Relaxed structures: Ta2Nb4C3

Films of Ta2Nb4C3 with (110) faces were cut to different thicknesses. Each has the bulk's composition, and bare surfaces. Indices refer to the conventional cell of the ordered crystal (C2/m). The in-plane lattice was held at the bulk's, and all atoms relaxed.

The (110) surface of Ta2Nb4C3 (C2/m), 5.9 Å film, relaxed in LDA:
18
Lattice="7.2572 0.001 0 -1.348 5.6426 0 0 0 18.1151" pbc="T T F"
C 5.613 1.133 6.618
Nb 3.538 1.008 6.666
Nb 0.355 1.533 6.72
C 2.241 4.817 7.543
Ta 0.128 4.633 7.589
Ta 4.369 5.047 7.805
Nb 5.428 2.321 8.439
C 0.301 2.648 8.472
Nb 2.437 2.915 8.521
Nb 3.472 0.189 9.594
C 5.608 0.456 9.643
Nb 0.481 0.783 9.676
Ta 0.192 3.699 10.31
Ta 4.432 4.113 10.526
C 2.32 3.93 10.573
Nb 5.554 1.571 11.395
Nb 2.37 2.096 11.449
C 0.296 1.971 11.497

The (110) surface of Ta2Nb4C3 (C2/m), 8.9 Å film, relaxed in LDA:
27
Lattice="7.2572 0.001 0 -1.348 5.6426 0 0 0 21.086" pbc="T T F"
C 5.579 1.164 6.632
Nb 3.502 1.042 6.673
Nb 0.322 1.589 6.735
C 2.224 4.831 7.52
Ta 0.102 4.614 7.591
Ta 4.358 5.06 7.756
Nb 5.398 2.367 8.464
C 0.285 2.681 8.525
Nb 2.422 2.969 8.577
Nb 3.444 0.206 9.538
C 5.589 0.474 9.576
Nb 0.472 0.785 9.611
Ta 0.138 3.679 10.426
C 2.28 3.95 10.543
Ta 4.422 4.222 10.66
Nb 5.437 1.473 11.475
C 0.32 1.783 11.51
Nb 2.465 2.052 11.548
Nb 2.138 4.931 12.509
C 4.276 5.219 12.561
Nb -0.838 5.534 12.622
Ta 0.202 2.84 13.33
Ta 4.459 3.286 13.495
C 2.337 3.069 13.566
Nb 5.587 0.669 14.351
Nb 2.406 1.216 14.413
C 0.33 1.094 14.454

The (110) surface of Ta2Nb4C3 (C2/m), 11.9 Å film, relaxed in LDA:
36
Lattice="7.2572 0.001 0 -1.348 5.6426 0 0 0 24.057" pbc="T T F"
C 5.578 1.167 6.632
Nb 3.499 1.051 6.682
Nb 0.322 1.586 6.74
C 2.218 4.832 7.514
Ta 0.092 4.623 7.597
Ta 4.352 5.063 7.75
Nb 5.398 2.374 8.456
C 0.28 2.69 8.528
Nb 2.414 2.972 8.58
Nb 3.436 0.213 9.53
C 5.582 0.479 9.582
Nb 0.464 0.79 9.621
Ta 0.129 3.668 10.441
C 2.273 3.948 10.535
Ta 4.415 4.22 10.641
Nb 5.417 1.503 11.474
C 0.303 1.804 11.538
Nb 2.452 2.086 11.593
Nb 2.108 4.967 12.464
C 4.258 5.249 12.519
Nb -0.857 5.551 12.583
Ta 0.146 2.834 13.416
C 2.288 3.106 13.522
Ta 4.432 3.386 13.616
Nb 5.445 0.621 14.435
C 0.327 0.931 14.475
Nb 2.473 1.198 14.527
Nb 2.147 4.081 15.477
C 4.281 4.363 15.529
Nb -0.837 4.679 15.601
Ta 0.208 1.99 16.307
C 2.343 2.221 16.543
Ta 4.468 2.431 16.46
Nb 4.238 5.467 17.317
C 0.331 0.244 17.425
Nb 2.409 0.36 17.375
